Relaxed structures: Nb3RuCN2

Hydrostatic pressure was applied to Nb3RuCN2. The atoms and the lattice relaxed at each pressure.

Nb3RuCN2 (I4mm), relaxed in PBE (VASP):
{"group": "I4mm", "cell": {"a": 4.4, "c": 8.576}, "sites": [["C", "2a", 0, 0, 0.0034], ["N", "4b", 0, 0.5, 0.2468], ["Nb", "2a", 0, 0, 0.751], ["Nb", "4b", 0, 0.5, 0.4943], ["Ru", "2a", 0, 0, 0.2634]]}

Nb3RuCN2 (I4mm), relaxed in rVV10 (Quantum ESPRESSO):
{"group": "I4mm", "cell": {"a": 4.433, "c": 8.649}, "sites": [["C", "2a", 0, 0, 0.0033], ["N", "4b", 0, 0.5, 0.2462], ["Nb", "2a", 0, 0, 0.7495], ["Nb", "4b", 0, 0.5, 0.494], ["Ru", "2a", 0, 0, 0.2668]]}

Nb3RuCN2 (I4mm), relaxed in PBEsol (SIESTA):
{"group": "I4mm", "cell": {"a": 4.369, "c": 8.526}, "sites": [["C", "2a", 0, 0, 0.0044], ["N", "4b", 0, 0.5, 0.2464], ["Nb", "2a", 0, 0, 0.7511], ["Nb", "4b", 0, 0.5, 0.494], ["Ru", "2a", 0, 0, 0.2637]]}

Nb3RuCN2 (I4mm), at 2 GPa, relaxed in r2SCAN (VASP):
{"group": "I4mm", "cell": {"a": 4.374, "c": 8.561}, "sites": [["C", "2a", 0, 0, 0.0026], ["N", "4b", 0, 0.5, 0.2468], ["Nb", "2a", 0, 0, 0.7485], ["Nb", "4b", 0, 0.5, 0.4946], ["Ru", "2a", 0, 0, 0.2662]]}

Nb3RuCN2 (I4mm), at 2 GPa, relaxed in PBE (VASP):
{"group": "I4mm", "cell": {"a": 4.388, "c": 8.559}, "sites": [["C", "2a", 0, 0, 0.0036], ["N", "4b", 0, 0.5, 0.2467], ["Nb", "2a", 0, 0, 0.7508], ["Nb", "4b", 0, 0.5, 0.4943], ["Ru", "2a", 0, 0, 0.2636]]}

Nb3RuCN2 (I4mm), at 2 GPa, relaxed in PBEsol (SIESTA):
{"group": "I4mm", "cell": {"a": 4.358, "c": 8.51}, "sites": [["C", "2a", 0, 0, 0.0045], ["N", "4b", 0, 0.5, 0.2463], ["Nb", "2a", 0, 0, 0.7508], ["Nb", "4b", 0, 0.5, 0.494], ["Ru", "2a", 0, 0, 0.264]]}

Nb3RuCN2 (I4mm), at 4 GPa, relaxed in r2SCAN (VASP):
{"group": "I4mm", "cell": {"a": 4.364, "c": 8.544}, "sites": [["C", "2a", 0, 0, 0.0028], ["N", "4b", 0, 0.5, 0.2467], ["Nb", "2a", 0, 0, 0.7483], ["Nb", "4b", 0, 0.5, 0.4946], ["Ru", "2a", 0, 0, 0.2664]]}

Nb3RuCN2 (I4mm), at 4 GPa, relaxed in PBE (VASP):
{"group": "I4mm", "cell": {"a": 4.377, "c": 8.542}, "sites": [["C", "2a", 0, 0, 0.0038], ["N", "4b", 0, 0.5, 0.2466], ["Nb", "2a", 0, 0, 0.7506], ["Nb", "4b", 0, 0.5, 0.4943], ["Ru", "2a", 0, 0, 0.2639]]}

Nb3RuCN2 (I4mm), at 4 GPa, relaxed in PBEsol (SIESTA):
{"group": "I4mm", "cell": {"a": 4.349, "c": 8.493}, "sites": [["C", "2a", 0, 0, 0.0047], ["N", "4b", 0, 0.5, 0.2462], ["Nb", "2a", 0, 0, 0.7506], ["Nb", "4b", 0, 0.5, 0.494], ["Ru", "2a", 0, 0, 0.2643]]}

Nb3RuCN2 (I4mm), at 6 GPa, relaxed in r2SCAN (VASP):
{"group": "I4mm", "cell": {"a": 4.355, "c": 8.527}, "sites": [["C", "2a", 0, 0, 0.003], ["N", "4b", 0, 0.5, 0.2466], ["Nb", "2a", 0, 0, 0.7481], ["Nb", "4b", 0, 0.5, 0.4946], ["Ru", "2a", 0, 0, 0.2665]]}

Nb3RuCN2 (I4mm), at 6 GPa, relaxed in rVV10 (Quantum ESPRESSO):
{"group": "I4mm", "cell": {"a": 4.399, "c": 8.593}, "sites": [["C", "2a", 0, 0, 0.0038], ["N", "4b", 0, 0.5, 0.2458], ["Nb", "2a", 0, 0, 0.7489], ["Nb", "4b", 0, 0.5, 0.4941], ["Ru", "2a", 0, 0, 0.2674]]}

Nb3RuCN2 (I4mm), at 6 GPa, relaxed in PBEsol (SIESTA):
{"group": "I4mm", "cell": {"a": 4.339, "c": 8.478}, "sites": [["C", "2a", 0, 0, 0.0048], ["N", "4b", 0, 0.5, 0.246], ["Nb", "2a", 0, 0, 0.7504], ["Nb", "4b", 0, 0.5, 0.494], ["Ru", "2a", 0, 0, 0.2646]]}
